Computed properties of Ti3Si3N8 (R-3m)

This crystal was derived from Ge3Si3N8 (R-3m; itself made from Ge3N4 by substitution) by replacing Ge by Ti.

How was it computed?
Quantum ESPRESSO relaxed the cell in PBE, with GBRV 1.5 ultrasoft PBE pseudopotentials, cutoffs of 45 Ry for the orbitals and 360 Ry for the density, and Gaussian smearing of 0.02 eV. A copy was also relaxed with the machine-learned potential PET-OMat-S+D3(BJ).

Computing times, on virtual CPUs of a shared server
Method | k-points | One run
PBE (Quantum ESPRESSO) | 5×5×5 | 4.1 min on 1 CPU
PET-OMat-S+D3(BJ) | n/a | under 1 s on 1 CPU
One run is the wall time to compute the 14-atom cell from scratch, at fixed geometry with those k-points, plus any analysis of its bands, orbitals and charges, which differs between methods.

Where are the atoms?
The crystal is trigonal, R-3m (No. 166, hexagonal axes), with a = 5.716 Å, c = 14.528 Å. Its sites are N 18h (0.1771, 0.3541, 0.0748), 6c (0, 0, 0.2665); Si 9e (0, 1/2, 0); Ti 3b (0, 0, 1/2), 6c (0, 0, 0.1260). Si has 6 N at 1.91 to 1.93 Å.

What does the calculation predict?
Property | PBE | PET-OMat-S+D3(BJ)
Band gap (eV) | 1.07 | n/a
Formation energy (eV/atom) | −1.002 | −1.159
Volume per atom (Å³) | 9.79 | 9.59
Bulk modulus (GPa) | n/a | 249
Harmonic-mean electron mass (m_e) | 0.639 | n/a
Harmonic-mean hole mass (m_e) | 0.70 | n/a

In PBE the gap is indirect; the valence edge is mainly N p; the conduction edge is mainly Ti d.

What is known of its stability?
At 0 K, PET-OMat-S+D3(BJ) finds no imaginary vibration at the zone centre.